Dy2RhCoZn2 (Pnma)

The starting structure is that of MgLaRh (Pnma), with La replaced by Dy, the Rh on one of its sites replaced by Co, and Mg replaced by Zn.

VASP relaxed the atoms and the lattice in PBE, with PBE PAW potentials (Co, Zn, Rh_pv, Dy_3), a 520 eV cutoff, Gaussian smearing of 0.1 eV and 4×7×2 k-points along the computed cell's own vectors. The spins are collinear and spin–orbit coupling is left out, so no moment has an orbital part. An atom's moment is the part within a sphere round it, so the atoms' moments needn't add up to the cell's.

Computing times, on virtual CPUs of a shared Intel Xeon server
Method | k-points | Work | Runs | Total CPU time
PBE (VASP) | 4×7×2 | 1 cell of 24 atoms, relaxed | 4 | 9.3 h
A total includes any relaxation, mostly from another method's geometry, and further runs for band edges, spin states, other properties or references, whose cells and meshes can differ.

The 4f electrons of Dy are frozen in the core, as in Dy³⁺, so no computed moment includes theirs. By Hund's rules the free ion has 10 μB, from spin and orbit together, and a crystal's field can lower that. The PBE formation energy is against the pure elements, each relaxed by the same method, and has no fitted corrections. In a test on known compounds, such values lay typically 0.05 eV per atom from measured enthalpies, and over 0.18 in one case of ten. It doesn't show whether the crystal is stable against other compounds.

Net spin moment of the 24-atom cell, without the 4f electrons of Dy: PBE gives 0.00 μB
Formation energy: PBE gives −0.504 eV/atom
Volume: PBE gives 18.20 Å³ per atom

In PBE the state given has no atom with a moment of 0.1 μB or more, and no gap or one of under 0.1 eV. Its spins started with sizes of 2.5 μB on Co. The crystal was first relaxed from a start with parallel spins, and two other patterns of signs were then tried at that geometry. Both ended with much the same moments as the first. An order that wasn't tried may lie lower. The relaxation kept the symmetry of the atoms and their starting spins. Any distortions of under 0.02 Å were then averaged out.

The crystal is orthorhombic (Pnma). Its 24-atom cell in JSON:
{"lattice_angstrom": [[7.0697, 0.0, 0.0], [0.0, 3.893, 0.0], [0.0, 0.0, 15.8713]], "species": ["Co", "Co", "Co", "Co", "Zn", "Zn", "Zn", "Zn", "Zn", "Zn", "Zn", "Zn", "Rh", "Rh", "Rh", "Rh", "Dy", "Dy", "Dy", "Dy", "Dy", "Dy", "Dy", "Dy"], "fractional": [[0.7407, 0.25, 0.0623], [0.2593, 0.75, 0.9377], [0.7593, 0.75, 0.5623], [0.2407, 0.25, 0.4377], [0.5043, 0.75, 0.0594], [0.4957, 0.25, 0.9406], [0.8706, 0.75, 0.1467], [0.9957, 0.25, 0.5594], [0.1294, 0.25, 0.8533], [0.3706, 0.75, 0.3533], [0.6294, 0.25, 0.6467], [0.0043, 0.75, 0.4406], [0.2488, 0.25, 0.6867], [0.7488, 0.25, 0.8133], [0.2512, 0.75, 0.1867], [0.7512, 0.75, 0.3133], [0.3395, 0.75, 0.5595], [0.4504, 0.75, 0.7857], [0.0496, 0.25, 0.2857], [0.9504, 0.75, 0.7143], [0.6605, 0.25, 0.4405], [0.5496, 0.25, 0.2143], [0.1605, 0.25, 0.0595], [0.8395, 0.75, 0.9405]]}

Spin moments in μB, without the 4f electrons of Dy, in the same order of atoms:
PBE: 0.00 0.00 0.00 0.00 0.00 0.00 0.00 0.00 0.00 0.00 0.00 0.00 0.00 0.00 0.00 0.00 0.00 0.00 0.00 0.00 0.00 0.00 0.00 0.00